Tetragonal ScRuAl5 from first principles

The starting structure is a calculated one from the Alexandria database (agm002196495).

Method
We optimised the atoms and lattice with plane-wave r2SCAN in our DFT code, keeping the symmetry. For comparison we relaxed it with the hybrid HSE06 (our DFT code), PBEsol (our DFT code) and the machine-learned potential PET-OMat-S.

Computing times, on virtual CPUs of a shared AMD EPYC server
Method | k-points | One run
r2SCAN (our DFT code) | 9×9×6 | 34 s on 1 CPU
r2SCAN (VASP) | 9×9×6 | not given
PBEsol (our DFT code) | 9×9×6 | 18 s on 1 CPU
LAK (VASP) | 9×9×6 | not given
rMS-RPBEl (VASP) | 9×9×6 | not given
HSE06 (our DFT code) | 7×7×5 | 38 s on 2 CPUs
PET-OMat-S | n/a | under 1 s on 1 CPU
PBEsol+DMFT (w2dynamics) | 8×8×6 | not given
One run is the wall time to compute the 7-atom cell from scratch, at fixed geometry with those k-points, plus any analysis of its bands, orbitals and charges, which differs between methods. DMFT's k-points and times are for primitive cells, which can have fewer atoms, and one run covers its bands and all the iterations of its loop.

HSE06 tends to make a metal's bands too wide and its moments too large, so a GGA is often nearer to measurement. The density of states is a broadened average over interpolated bands, and can be 20% or more from the value at the Fermi level itself.

Structure
Tetragonal, P4/mmm (No. 123), with a = 4.204 Å, c = 6.710 Å
Al 1c (1/2, 1/2, 0), 4i (0, 1/2, 0.300)
Sc 1a (0, 0, 0)
Ru 1b (0, 0, 1/2)

Stability
At 0 K, PBEsol finds no imaginary vibration at the zone centre.

Properties
Property | r2SCAN | HSE06 | PBEsol | PET-OMat-S
Formation energy (eV/atom) | −0.573 | −0.612 | −0.515 | −0.516
Volume per atom (Å³) | 16.94 | 16.93 | 16.79 | 17.21
Bulk modulus (GPa) | 109 | 108 | 107 | 99
Density of states at E_F (states/eV per atom) | 0.35 | 0.29 | 0.37 | n/a
Shear modulus (GPa) | 72 | 72 | 68 | 60
Debye temperature from elasticity (K) | 548 | 549 | 533 | 505
Highest phonon at Γ (cm⁻¹) | n/a | 373 | 372 | 361

It has no band gap in r2SCAN, and the states at the Fermi level are mainly Al p, Sc d and Ru d. It has none in HSE06 either. Dynamical mean-field theory (PBEsol+DMFT in w2dynamics; U = 4.7 eV and J = 0.62 eV on Ru d) describes the paramagnet at 600 K. Such results depend on U and J. The paramagnet is a Fermi liquid. It has a mass enhancement of 1.0 and no large unscreened d moment.